Crystal record: TaTi3Zn2Si2 (Cmcm)

This crystal was derived from Ti2ZnSi (Pmmm; itself made from TiGa by substitution) by replacing 25% of the Ti by Ta in an ordered pattern, then rearranging the Si and Zn atoms into a pattern of space group Cmcm.

PBEsol: plane-wave DFT (VASP), gave the structure
PET-MAD-S 1.6: machine-learned potential, relaxed for itself
r2SCAN: meta-GGA DFT (Quantum ESPRESSO), at the PBEsol geometry

Computing times, on virtual CPUs of a shared server
Method | k-points | One run
PBEsol (VASP) | 6×5×5 | not given
r2SCAN (Quantum ESPRESSO) | 6×5×5 | 8.4 min on 16 CPUs
PET-MAD-S 1.6 | n/a | under 1 s on 1 CPU
One run is the wall time to compute the 16-atom cell from scratch, at fixed geometry with those k-points, plus any analysis of its bands, orbitals and charges, which differs between methods.

The density of states is a broadened average over interpolated bands, and can be 20% or more from the value at the Fermi level itself.

Property | Method and value
Formation energy (eV/atom) | PBEsol gives −0.411, PET-MAD-S 1.6 gives −0.407
Volume per atom (Å³) | PBEsol gives 14.62, PET-MAD-S 1.6 gives 14.90
Bulk modulus (GPa) | PET-MAD-S 1.6 gives 135
Density of states within 0.4 eV of E_F (states/eV per atom) | PBEsol gives 0.59, r2SCAN gives 0.52

It has no band gap in PBEsol, and the states at the Fermi level are mainly Ti d.

At 0 K, PET-MAD-S 1.6 finds no imaginary vibration at the zone centre.

data_TaTi3Zn2Si2
_symmetry_space_group_name_H-M 'Cmcm'
_symmetry_Int_Tables_number 63
_cell_length_a 11.028
_cell_length_b 7.749
_cell_length_c 5.473
_cell_angle_alpha 90
_cell_angle_beta 90
_cell_angle_gamma 90
loop_
_atom_site_label
_atom_site_fract_x
_atom_site_fract_y
_atom_site_fract_z
Si1 0.1433 0 0
Zn1 0.3839 0 0
Ta1 0 0.2209 0.75
Ti1 0 0.2142 0.25
Ti2 0.2496 0.2485 0.25